Relaxed structures: Ba4BiAs

Biaxial strain was applied to Ba4BiAs in the (100) plane. Positive strain is tensile. Indices refer to the conventional cell of the ordered crystal (Cmcm). On the tetragonal axes of the simpler crystal in which As and Bi aren't told apart, (100) is of the type {110}. The atoms and the rest of the lattice relaxed, so that the only stress is the imposed one.

Ba4BiAs (Cmcm), +0.75% biaxial strain in the (100) plane, relaxed in PBE (Quantum ESPRESSO):
{"group": "Cmcm", "cell": {"a": 7.346, "b": 18.757, "c": 7.481}, "sites": [["As", "4c", 0, 0.3789, 0.75], ["Ba", "4c", 0, 0.0743, 0.25], ["Ba", "4c", 0, 0.4382, 0.25], ["Ba", "8d", 0.25, 0.25, 0], ["Bi", "4c", 0, 0.1129, 0.75]]}

Ba4BiAs (Cmcm), +1.5% biaxial strain in the (100) plane, relaxed in PBE (Quantum ESPRESSO):
{"group": "Cmcm", "cell": {"a": 7.319, "b": 18.897, "c": 7.536}, "sites": [["As", "4c", 0, 0.3788, 0.75], ["Ba", "4c", 0, 0.0744, 0.25], ["Ba", "4c", 0, 0.4382, 0.25], ["Ba", "8d", 0.25, 0.25, 0], ["Bi", "4c", 0, 0.1129, 0.75]]}

Ba4BiAs (Cmcm), +2.25% biaxial strain in the (100) plane, relaxed in PBE (Quantum ESPRESSO):
{"group": "Cmcm", "cell": {"a": 7.293, "b": 19.037, "c": 7.592}, "sites": [["As", "4c", 0, 0.3785, 0.75], ["Ba", "4c", 0, 0.0745, 0.25], ["Ba", "4c", 0, 0.4381, 0.25], ["Ba", "8d", 0.25, 0.25, 0], ["Bi", "4c", 0, 0.113, 0.75]]}

Ba4BiAs (Cmcm), +2.25% biaxial strain in the (100) plane, other dimensions held, relaxed in PBE (Quantum ESPRESSO):
{"group": "Cmcm", "cell": {"a": 7.375, "b": 19.037, "c": 7.592}, "sites": [["As", "4c", 0, 0.3786, 0.75], ["Ba", "4c", 0, 0.0744, 0.25], ["Ba", "4c", 0, 0.438, 0.25], ["Ba", "8d", 0.25, 0.25, 0], ["Bi", "4c", 0, 0.113, 0.75]]}
